Trigonal IrCo4Ni from first principles

The starting structure is that of Co (P6_3/mmc), with 1/6 of the Co replaced by Ni and 1/6 of the Co replaced by Ir in one ordered arrangement.

How was it computed?
We optimised the atoms and lattice with plane-wave PBEsol in VASP, keeping the symmetry. For comparison we relaxed it with the machine-learned potential MACE-MPA-0.

Computing times, on virtual CPUs of a shared Intel Xeon server
Method | k-points | One run
PBEsol (VASP) | 16×16×3 | not given
MS-PBEl (VASP) | 16×16×3 | not given
r2SCAN (GPAW) | 16×16×3 | 9.5 min on 8 CPUs
MACE-MPA-0 | n/a | under 1 s on 1 CPU
PBEsol+DMFT (w2dynamics) | 22×22×4 | not given
One run is the wall time to compute the 6-atom cell from scratch, at fixed geometry with those k-points, plus any analysis of its bands, orbitals and charges, which differs between methods. DMFT's k-points and times are for primitive cells, which can have fewer atoms, and one run covers its bands and all the iterations of its loop.

The anisotropy is the energy with the spins across an axis, as a mean over such directions, less that with them along it. Here that axis is the crystal's main axis of symmetry. It is the spin-orbit part alone, with no dipolar or shape energy, for a perfectly ordered crystal at 0 K, from the magnetic force theorem on a finer k-mesh than the one listed (in the first method, 29×29×6). In tests on 17 metals, PBEsol gave the measured sign for 16, but came within a factor of two for only 10. The spins were started parallel, and another order may lie lower.

Where are the atoms?
The crystal is trigonal, P3m1 (No. 156), with a = 2.554 Å, c = 11.981 Å. Its sites are Co 1c (2/3, 1/3, 0.2513), 1b (1/3, 2/3, 0.4118), 1c (2/3, 1/3, 0.5729), 1c (2/3, 1/3, 0.9261); Ni 1b (1/3, 2/3, 0.0883); Ir 1b (1/3, 2/3, 0.7496).

What is known of its stability?
At 0 K, MACE-MPA-0 finds no imaginary vibration at the zone centre. In PBEsol it is unstable against its elements.

What does the calculation predict?
Method | Formation energy (eV/atom) | Spin moment per atom (μB) | Volume per atom (Å³) | Magnetocrystalline anisotropy (positive for an easy axis), in meV/atom
PBEsol | 0.073 | 1.25 | 11.28 | 0.401
MACE-MPA-0 | 0.059 | n/a | 11.81 | n/a

It has no band gap in PBEsol, and the states at the Fermi level are mainly Co d. In GPAW, PBEsol gives a magnetocrystalline anisotropy (positive for an easy axis) of 0.365 meV/atom. Dynamical mean-field theory (PBEsol+DMFT in w2dynamics; U = 7.3 eV and J = 0.88 eV on Co d; U = 8.5 eV and J = 0.93 eV on Ni d) describes the paramagnet at 600 K. Such results depend on U and J. The paramagnet is a Fermi liquid. It has a mass enhancement of 2.1 and unscreened d moments of up to 0.9 μB.